BaSrBi2Sb2 (Cm)

This crystal was derived from BaCaBi2Sb2 (Cm; itself made from BaSb2 by substitution) by replacing Ca by Sr.

Method
PBE: plane-wave DFT (VASP), gave the structure
PET-OMAD-S: machine-learned potential, relaxed for itself

Computing times, on virtual CPUs of a shared server
Method | k-points | One run
PBE (VASP) | 10×10×4 | 2.6 min on 4 CPUs
r2SCAN+D3(BJ) (VASP) | 10×10×4 | 8.6 min on 4 CPUs
PET-OMAD-S | n/a | under 1 s on 1 CPU
One run is the wall time to compute the 6-atom cell from scratch, at fixed geometry with those k-points, plus any analysis of its bands, orbitals and charges, which differs between methods.

A machine-learned potential finds that this structure, once disturbed, distorts and gains at least 81 meV per atom. The density of states is a broadened average over interpolated bands, and can be 20% or more from the value at the Fermi level itself.

Structure
data_BaSrBi2Sb2
_symmetry_space_group_name_H-M 'Cm'
_symmetry_Int_Tables_number 8
_cell_length_a 10.175
_cell_length_b 4.447
_cell_length_c 10.212
_cell_angle_alpha 90
_cell_angle_beta 103.3
_cell_angle_gamma 90
loop_
_atom_site_label
_atom_site_fract_x
_atom_site_fract_y
_atom_site_fract_z
Sr1 0.9976 0 0.5117
Sb1 0.6502 0 0.7701
Sb2 0.3406 0 0.7108
Ba1 0.0019 0 0.9886
Bi1 0.6634 0 0.3007
Bi2 0.3464 0 0.2182

Stability
At 0 K, PET-OMAD-S finds a vibration that is very soft or unstable.

Properties
Method | Formation energy (eV/atom) | Volume per atom (Å³) | Bulk modulus (GPa) | Density of states at E_F (states/eV per atom)
PBE | −0.559 | 37.47 | n/a | 0.51
PET-OMAD-S | −0.583 | 35.19 | 31 | n/a

It has no band gap in PBE, and the states at the Fermi level are mainly Bi p and Sb p.